Relaxed structures: Pb3SnS2Se2

In Pb3SnS2Se2, every Pb atom was replaced by Ge or Cd. Each began in the structure of Pb3SnS2Se2, and the atoms and the lattice relaxed within its symmetry.

Pb3SnS2Se2 (Pmm2), relaxed in r2SCAN (VASP):
{"group": "Pmm2", "cell": {"a": 4.255, "b": 6.057, "c": 8.603}, "sites": [["Pb", "1a", 0, 0, 0.9965], ["Pb", "1d", 0.5, 0.5, 0.2551], ["Pb", "1d", 0.5, 0.5, 0.7366], ["S", "1b", 0, 0.5, 0.4992], ["S", "1c", 0.5, 0, 0.2716], ["Se", "1b", 0, 0.5, 0.0026], ["Se", "1c", 0.5, 0, 0.755], ["Sn", "1a", 0, 0, 0.4834]]}

Pb3SnS2Se2 (Pmm2), relaxed in optB86b-vdW (VASP):
{"group": "Pmm2", "cell": {"a": 4.245, "b": 6.031, "c": 8.512}, "sites": [["Pb", "1a", 0, 0, 0.007], ["Pb", "1d", 0.5, 0.5, 0.258], ["Pb", "1d", 0.5, 0.5, 0.7402], ["S", "1b", 0, 0.5, 0.4984], ["S", "1c", 0.5, 0, 0.2593], ["Se", "1b", 0, 0.5, 0.0005], ["Se", "1c", 0.5, 0, 0.7455], ["Sn", "1a", 0, 0, 0.4912]]}

Ge3SnS2Se2 (Pmm2), unstable to distortion according to a learned potential, relaxed in PBEsol (GPAW) (doubtful: it relaxed to a cell whose proportions differ from the given one's by over 8%):
{"group": "Pmm2", "cell": {"a": 3.891, "b": 5.565, "c": 8.018}, "sites": [["Ge", "1a", 0, 0, 0.0005], ["Ge", "1d", 0.5, 0.5, 0.2357], ["Ge", "1d", 0.5, 0.5, 0.7279], ["S", "1b", 0, 0.5, 0.522], ["S", "1c", 0.5, 0, 0.2441], ["Se", "1b", 0, 0.5, 0.0153], ["Se", "1c", 0.5, 0, 0.7704], ["Sn", "1a", 0, 0, 0.484]]}

Cd3SnS2Se2 (Pmm2), relaxed in PBEsol (GPAW):
{"group": "Pmm2", "cell": {"a": 3.964, "b": 5.58, "c": 7.877}, "sites": [["Cd", "1a", 0, 0, 0.0119], ["Cd", "1d", 0.5, 0.5, 0.2534], ["Cd", "1d", 0.5, 0.5, 0.7431], ["S", "1b", 0, 0.5, 0.4947], ["S", "1c", 0.5, 0, 0.2426], ["Se", "1b", 0, 0.5, 0.0015], ["Se", "1c", 0.5, 0, 0.7603], ["Sn", "1a", 0, 0, 0.4925]]}

Cd3SnS2Se2 (Pmm2), relaxed in optB86b-vdW (VASP):
{"group": "Pmm2", "cell": {"a": 4.008, "b": 5.647, "c": 7.973}, "sites": [["Cd", "1a", 0, 0, 0.0118], ["Cd", "1d", 0.5, 0.5, 0.2532], ["Cd", "1d", 0.5, 0.5, 0.7429], ["S", "1b", 0, 0.5, 0.4946], ["S", "1c", 0.5, 0, 0.2435], ["Se", "1b", 0, 0.5, 0.0015], ["Se", "1c", 0.5, 0, 0.76], ["Sn", "1a", 0, 0, 0.4925]]}

Cd3SnS2Se2 (Pmm2), held on the lattice of Pb3SnS2Se2, relaxed in r2SCAN (VASP):
{"group": "Pmm2", "cell": {"a": 4.252, "b": 6.07, "c": 8.599}, "sites": [["Cd", "1a", 0, 0, 0.9841], ["Cd", "1d", 0.5, 0.5, 0.2204], ["Cd", "1d", 0.5, 0.5, 0.6992], ["S", "1b", 0, 0.5, 0.5213], ["S", "1c", 0.5, 0, 0.273], ["Se", "1b", 0, 0.5, 0.035], ["Se", "1c", 0.5, 0, 0.7902], ["Sn", "1a", 0, 0, 0.4767]]}

Cd3SnS2Se2 (Pmm2), held on the lattice of Pb3SnS2Se2, relaxed in PBEsol (GPAW):
{"group": "Pmm2", "cell": {"a": 4.195, "b": 5.983, "c": 8.417}, "sites": [["Cd", "1a", 0, 0, 0.9922], ["Cd", "1d", 0.5, 0.5, 0.2254], ["Cd", "1d", 0.5, 0.5, 0.7063], ["S", "1b", 0, 0.5, 0.5157], ["S", "1c", 0.5, 0, 0.2665], ["Se", "1b", 0, 0.5, 0.0276], ["Se", "1c", 0.5, 0, 0.7844], ["Sn", "1a", 0, 0, 0.482]]}
